Crystal record: Ta2WMo (F-43m)

This crystal was modelled from Ti2WMo (F-43m; itself made from Mo by substitution) by replacing Ti by Ta.

How was it computed?
Structure relaxed by PBEsol in our DFT code. Relaxed separately: RPBE+SOC (VASP).

Computing times, on virtual CPUs of a shared Intel Xeon (Granite Rapids) server
Method | k-points | One run
PBEsol (our DFT code) | 11×11×11 | 31 s on 1 CPU
RPBE+SOC (VASP) | 11×11×11 | not given
r2SCAN (our DFT code) | 11×11×11 | 23 s on 1 CPU
One run is the wall time to compute the 4-atom cell from scratch, at fixed geometry with those k-points, plus any analysis of its bands, orbitals and charges, which differs between methods.

The plasma energy is the unscreened one, from the bands' slopes on the Fermi surface, which was sampled on a fine grid of its own, and not on the k-mesh. It is not the plasmon's energy, which is shifted by transitions between bands. Among metals that have been measured, Drude fits to optical data mostly come within 10% of such values for simple and noble metals. They are up to about 40% lower for transition metals and their compounds, and lower still for strongly correlated ones. Spin-orbit coupling can matter with Ta and W: in tests on metals with 5d elements, it lowered the plasma energy by 5% typically and 17% at most. The resistivity is only the part that phonons cause in a perfect, ordered crystal, by the Boltzmann equation with harmonic phonons and no thermal expansion. ABINIT's is scaled to our DFT code's plasma energy. In tests, half of 39 compounds measured 1.2 to 2 times PBEsol's, in part from their defects. A third measured more, carbides often several times as much, and a few somewhat less. Spin-orbit coupling is left out, and can matter with Ta or W: in tests with Ta, W, Re, Ir and Pt, leaving it out put the resistivity 4 to 36% low.

What does the calculation predict?
Property | PBEsol | RPBE+SOC
Formation energy (eV/atom) | −0.083 | −0.064
Volume per atom (Å³) | 16.41 | 17.14
Resistivity from phonons at 300 K (mean over directions), in μΩ cm | 6.39 | n/a
Drude plasma energy (mean over directions), in eV | 8.07 | n/a

It has no band gap in PBEsol, and the states at the Fermi level are mainly Ta d and Mo d.

What is known of its stability?
At 0 K, PBEsol finds no imaginary vibration in a supercell of 108 atoms.

Where are the atoms?
The crystal is cubic (F-43m). Its primitive cell in extended XYZ format, in Å:
4
Lattice="0 3.2016 3.2016 3.2016 0 3.2016 3.2016 3.2016 0" pbc="T T T"
Ta 3.202 3.202 3.202
Ta 1.601 1.601 1.601
Mo 0 0 0
W 4.802 4.802 4.802